Relaxed structures: CuVOTe

Films of CuVOTe with (100) faces were cut to different thicknesses. Each has the bulk's composition, and bare surfaces. Indices refer to the conventional cell of the ordered crystal (P4/nmm). The in-plane lattice was held at the bulk's, and all atoms relaxed.

The (100) surface of CuVOTe (P4/nmm), 3.6 Å film, spin-polarized, relaxed in PBEsol (VASP):
8
Lattice="3.5889 0 0 0 9.4168 0 0 0 14.7949" pbc="T T F"
Te 0 2.898 6.223
O 1.794 8.801 6.604
Cu 0 5.438 7.172
V 1.794 1.075 7.443
V 0 8.342 7.352
Cu 1.794 3.978 7.623
O 0 0.616 8.191
Te 1.794 6.519 8.572

The (100) surface of CuVOTe (P4/nmm), 5.4 Å film, spin-polarized, relaxed in PBEsol (VASP):
12
Lattice="3.5889 0 0 0 9.4168 0 0 0 16.5898" pbc="T T F"
Te 0 3.2 5.817
O 1.794 9.377 6.703
V 0 8.599 6.912
Cu 1.794 4.487 7.041
O 0 0.515 8.295
V 1.794 1.183 8.295
Cu 0 3.252 8.295
Te 1.794 6.768 8.295
Cu 1.794 4.487 9.549
V 0 8.599 9.678
O 1.794 9.377 9.887
Te 0 3.2 10.773

The (100) surface of CuVOTe (P4/nmm), 7.2 Å film, spin-polarized, relaxed in PBEsol (VASP):
16
Lattice="3.5889 0 0 0 9.4168 0 0 0 18.3848" pbc="T T F"
Te 0 1.962 6.361
O 1.794 8.426 6.908
Te 1.794 5.647 7.134
V 0 7.65 7.431
Cu 1.794 3.258 7.657
V 1.794 0.57 8.009
O 0 9.244 8.463
Cu 0 2.568 9.03
Cu 1.794 6.848 9.355
O 1.794 0.173 9.922
V 0 8.847 10.375
Cu 0 6.158 10.728
V 1.794 1.767 10.954
Te 0 3.77 11.251
O 0 0.991 11.477
Te 1.794 7.455 12.023
